Relaxed structures: WTi2C2Si

In WTi2C2Si, every Ti atom was replaced by V or Nb. Each began in the structure of WTi2C2Si, and the atoms and the lattice relaxed within its symmetry.

WTi2C2Si (P63/mmc), relaxed in WC (GPAW):
{"group": "P6_3/mmc", "cell": {"a": 3.062, "c": 17.479}, "sites": [["C", "4f", "1/3", "2/3", 0.0726], ["Si", "2b", 0, 0, 0.25], ["Ti", "4f", "1/3", "2/3", 0.6364], ["W", "2a", 0, 0, 0]]}

WTi2C2Si (P63/mmc), relaxed in SCAN+rVV10 (VASP):
{"group": "P6_3/mmc", "cell": {"a": 3.071, "c": 17.444}, "sites": [["C", "4f", "1/3", "2/3", 0.0726], ["Si", "2b", 0, 0, 0.25], ["Ti", "4f", "1/3", "2/3", 0.6366], ["W", "2a", 0, 0, 0]]}

WTi2C2Si (P63/mmc), relaxed in LDA (SIESTA):
{"group": "P6_3/mmc", "cell": {"a": 3.043, "c": 17.371}, "sites": [["C", "4f", "1/3", "2/3", 0.073], ["Si", "2b", 0, 0, 0.25], ["Ti", "4f", "1/3", "2/3", 0.6366], ["W", "2a", 0, 0, 0]]}

WV2C2Si (P63/mmc), relaxed in WC (GPAW):
{"group": "P6_3/mmc", "cell": {"a": 2.989, "c": 17.072}, "sites": [["C", "4f", "1/3", "2/3", 0.0765], ["Si", "2b", 0, 0, 0.25], ["V", "4f", "1/3", "2/3", 0.6386], ["W", "2a", 0, 0, 0]]}

WV2C2Si (P63/mmc), relaxed in r2SCAN (our DFT code):
{"group": "P6_3/mmc", "cell": {"a": 2.998, "c": 17.059}, "sites": [["C", "4f", "1/3", "2/3", 0.0769], ["Si", "2b", 0, 0, 0.25], ["V", "4f", "1/3", "2/3", 0.6391], ["W", "2a", 0, 0, 0]]}

WV2C2Si (P63/mmc), relaxed in SCAN+rVV10 (VASP):
{"group": "P6_3/mmc", "cell": {"a": 2.989, "c": 16.988}, "sites": [["C", "4f", "1/3", "2/3", 0.077], ["Si", "2b", 0, 0, 0.25], ["V", "4f", "1/3", "2/3", 0.6392], ["W", "2a", 0, 0, 0]]}

WV2C2Si (P63/mmc), relaxed in HSE06 (our DFT code):
{"group": "P6_3/mmc", "cell": {"a": 2.979, "c": 16.947}, "sites": [["C", "4f", "1/3", "2/3", 0.0775], ["Si", "2b", 0, 0, 0.25], ["V", "4f", "1/3", "2/3", 0.639], ["W", "2a", 0, 0, 0]]}

WV2C2Si (P63/mmc), relaxed in LDA (SIESTA):
{"group": "P6_3/mmc", "cell": {"a": 2.968, "c": 16.939}, "sites": [["C", "4f", "1/3", "2/3", 0.0772], ["Si", "2b", 0, 0, 0.25], ["V", "4f", "1/3", "2/3", 0.6391], ["W", "2a", 0, 0, 0]]}

WNb2C2Si (P63/mmc), relaxed in r2SCAN (our DFT code):
{"group": "P6_3/mmc", "cell": {"a": 3.143, "c": 17.767}, "sites": [["C", "4f", "1/3", "2/3", 0.0697], ["Nb", "4f", "1/3", "2/3", 0.6392], ["Si", "2b", 0, 0, 0.25], ["W", "2a", 0, 0, 0]]}

WNb2C2Si (P63/mmc), relaxed in SCAN+rVV10 (VASP):
{"group": "P6_3/mmc", "cell": {"a": 3.121, "c": 17.84}, "sites": [["C", "4f", "1/3", "2/3", 0.0693], ["Nb", "4f", "1/3", "2/3", 0.6384], ["Si", "2b", 0, 0, 0.25], ["W", "2a", 0, 0, 0]]}

WNb2C2Si (P63/mmc), relaxed in HSE06 (our DFT code):
{"group": "P6_3/mmc", "cell": {"a": 3.114, "c": 17.833}, "sites": [["C", "4f", "1/3", "2/3", 0.0696], ["Nb", "4f", "1/3", "2/3", 0.6379], ["Si", "2b", 0, 0, 0.25], ["W", "2a", 0, 0, 0]]}

WV2C2Si (P63/mmc), held on the lattice of WTi2C2Si, relaxed in PBEsol (our DFT code):
{"group": "P6_3/mmc", "cell": {"a": 3.055, "c": 17.461}, "sites": [["C", "4f", "1/3", "2/3", 0.0753], ["Si", "2b", 0, 0, 0.25], ["V", "4f", "1/3", "2/3", 0.6349], ["W", "2a", 0, 0, 0]]}

WV2C2Si (P63/mmc), held on the lattice of WTi2C2Si, relaxed in r2SCAN (our DFT code):
{"group": "P6_3/mmc", "cell": {"a": 3.08, "c": 17.496}, "sites": [["C", "4f", "1/3", "2/3", 0.0756], ["Si", "2b", 0, 0, 0.25], ["V", "4f", "1/3", "2/3", 0.6348], ["W", "2a", 0, 0, 0]]}

WV2C2Si (P63/mmc), held on the lattice of WTi2C2Si, relaxed in SCAN+rVV10 (VASP):
{"group": "P6_3/mmc", "cell": {"a": 3.072, "c": 17.444}, "sites": [["C", "4f", "1/3", "2/3", 0.0756], ["Si", "2b", 0, 0, 0.25], ["V", "4f", "1/3", "2/3", 0.6346], ["W", "2a", 0, 0, 0]]}

WV2C2Si (P63/mmc), held on the lattice of WTi2C2Si, relaxed in HSE06 (our DFT code):
{"group": "P6_3/mmc", "cell": {"a": 3.064, "c": 17.411}, "sites": [["C", "4f", "1/3", "2/3", 0.0763], ["Si", "2b", 0, 0, 0.25], ["V", "4f", "1/3", "2/3", 0.6343], ["W", "2a", 0, 0, 0]]}
